Relaxed structures: MoS2

In MoS2, every Mo atom was replaced by V, Zr, Sn or Hf. Each began in the structure of MoS2, and the atoms and the lattice relaxed within its symmetry.

VS2 (R-3m), not the ground state, relaxed in r2SCAN+rVV10 (doubtful):
{"group": "R-3m", "cell": {"a": 3.177, "c": 19.247}, "sites": [["S", "6c", 0, 0, 0.4087], ["V", "3a", 0, 0, 0]]}

VS2 (R-3m), not the ground state, relaxed in rVV10 (doubtful):
{"group": "R-3m", "cell": {"a": 3.216, "c": 19.014}, "sites": [["S", "6c", 0, 0, 0.4107], ["V", "3a", 0, 0, 0]]}

ZrS2 (R-3m), relaxed in r2SCAN+rVV10:
{"group": "R-3m", "cell": {"a": 3.675, "c": 19.272}, "sites": [["S", "6c", 0, 0, 0.4081], ["Zr", "3a", 0, 0, 0]]}

ZrS2 (R-3m), relaxed in rVV10:
{"group": "R-3m", "cell": {"a": 3.702, "c": 18.962}, "sites": [["S", "6c", 0, 0, 0.4102], ["Zr", "3a", 0, 0, 0]]}

SnS2 (R-3m), relaxed in r2SCAN+rVV10 (doubtful):
{"group": "R-3m", "cell": {"a": 3.651, "c": 20.064}, "sites": [["S", "6c", 0, 0, 0.4065], ["Sn", "3a", 0, 0, 0]]}

SnS2 (R-3m), relaxed in rVV10:
{"group": "R-3m", "cell": {"a": 3.721, "c": 19.737}, "sites": [["S", "6c", 0, 0, 0.4092], ["Sn", "3a", 0, 0, 0]]}

HfS2 (R-3m), relaxed in r2SCAN+rVV10:
{"group": "R-3m", "cell": {"a": 3.63, "c": 19.366}, "sites": [["Hf", "3a", 0, 0, 0], ["S", "6c", 0, 0, 0.4076]]}

HfS2 (R-3m), relaxed in rVV10:
{"group": "R-3m", "cell": {"a": 3.667, "c": 19.065}, "sites": [["Hf", "3a", 0, 0, 0], ["S", "6c", 0, 0, 0.4096]]}

HfS2 (R-3m), held on the lattice of MoS2, relaxed in r2SCAN+rVV10:
{"group": "R-3m", "cell": {"a": 3.194, "c": 19.925}, "sites": [["Hf", "3a", 0, 0, 0], ["S", "6c", 0, 0, 0.415]]}

HfS2 (R-3m), held on the lattice of MoS2, relaxed in rVV10:
{"group": "R-3m", "cell": {"a": 3.231, "c": 19.733}, "sites": [["Hf", "3a", 0, 0, 0], ["S", "6c", 0, 0, 0.417]]}
